Relaxed structures: SeO2

The crystal structure of SeO2 was changed from P1 to rutile, anatase or fluorite. The composition was held, and the atoms and the lattice relaxed within each structure's symmetry.

SeO2 (started in P1), relaxed in BEEF-vdW (VASP):
{"group": "Pm", "cell": {"a": 4.499, "b": 5.315, "c": 4.702, "beta": 101.79}, "sites": [["O", "1a", 0.8183, 0, 0.5334], ["O", "1b", 0.0836, 0.5, 0.2463], ["O", "2c", 0.3141, 0.2483, 0.8508], ["Se", "1a", 0.188, 0, 0.5704], ["Se", "1b", 0.0416, 0.5, 0.8917]]}

SeO2 (P1), relaxed in optB88-vdW (SIESTA):
6
Lattice="4.2183 -0.4595 0.285 -2.6102 4.5766 -0.0777 -0.3774 -0.1421 5.3309" pbc="T T T"
O -0.131 3.71 1.18
Se -0.075 2.259 2.467
O 1.574 1.984 2.584
O -0.326 3.634 3.813
O -0.234 0.987 5.116
Se 0.927 3.482 5.25

SeO2 (P42/mnm), unstable to distortion according to a learned potential, relaxed in rev-vdW-DF2 (VASP):
{"group": "P4_2/mnm", "cell": {"a": 4.773, "c": 3.164}, "sites": [["O", "4f", 0.1978, 0.8022, 0.5], ["Se", "2a", 0, 0, 0]]}

SeO2 (P42/mnm), unstable to distortion according to a learned potential, relaxed in BEEF-vdW (VASP):
{"group": "P4_2/mnm", "cell": {"a": 4.814, "c": 3.182}, "sites": [["O", "4f", 0.1971, 0.8029, 0.5], ["Se", "2a", 0, 0, 0]]}

SeO2 (P42/mnm), unstable to distortion according to a learned potential, relaxed in r2SCAN+D3(BJ) (VASP):
{"group": "P4_2/mnm", "cell": {"a": 4.739, "c": 3.124}, "sites": [["O", "4f", 0.1987, 0.8013, 0.5], ["Se", "2a", 0, 0, 0]]}

SeO2 (P42/mnm), unstable to distortion according to a learned potential, relaxed in optB88-vdW (SIESTA):
{"group": "P4_2/mnm", "cell": {"a": 4.854, "c": 3.282}, "sites": [["O", "4f", 0.1964, 0.8036, 0.5], ["Se", "2a", 0, 0, 0]]}

SeO2 (I41/amd), unstable to distortion according to a learned potential, relaxed in rev-vdW-DF2 (VASP):
{"group": "I4_1/amd", "origin": 2, "cell": {"a": 4.035, "c": 9.744}, "sites": [["O", "8e", 0, 0.25, 0.0862], ["Se", "4a", 0, 0.25, 0.875]]}

SeO2 (I41/amd), unstable to distortion according to a learned potential, relaxed in BEEF-vdW (VASP):
{"group": "I4_1/amd", "origin": 2, "cell": {"a": 4.061, "c": 9.899}, "sites": [["O", "8e", 0, 0.25, 0.0836], ["Se", "4a", 0, 0.25, 0.875]]}

SeO2 (I41/amd), unstable to distortion according to a learned potential, relaxed in r2SCAN+D3(BJ) (VASP):
{"group": "I4_1/amd", "origin": 2, "cell": {"a": 4.004, "c": 9.577}, "sites": [["O", "8e", 0, 0.25, 0.088], ["Se", "4a", 0, 0.25, 0.875]]}

SeO2 (I41/amd), unstable to distortion according to a learned potential, relaxed in optB88-vdW (SIESTA):
{"group": "I4_1/amd", "origin": 2, "cell": {"a": 4.134, "c": 10.02}, "sites": [["O", "8e", 0, 0.25, 0.085], ["Se", "4a", 0, 0.25, 0.875]]}

SeO2 (Fm-3m), unstable to distortion according to a learned potential, relaxed in rev-vdW-DF2 (VASP):
{"group": "Fm-3m", "cell": {"a": 5.075}, "sites": [["O", "8c", 0.25, 0.25, 0.25], ["Se", "4a", 0, 0, 0]]}

SeO2 (Fm-3m), unstable to distortion according to a learned potential, relaxed in BEEF-vdW (VASP):
{"group": "Fm-3m", "cell": {"a": 5.121}, "sites": [["O", "8c", 0.25, 0.25, 0.25], ["Se", "4a", 0, 0, 0]]}

SeO2 (Fm-3m), unstable to distortion according to a learned potential, relaxed in r2SCAN+D3(BJ) (VASP):
{"group": "Fm-3m", "cell": {"a": 5.031}, "sites": [["O", "8c", 0.25, 0.25, 0.25], ["Se", "4a", 0, 0, 0]]}

SeO2 (Fm-3m), unstable to distortion according to a learned potential, relaxed in optB88-vdW (SIESTA):
{"group": "Fm-3m", "cell": {"a": 5.188}, "sites": [["O", "8c", 0.25, 0.25, 0.25], ["Se", "4a", 0, 0, 0]]}
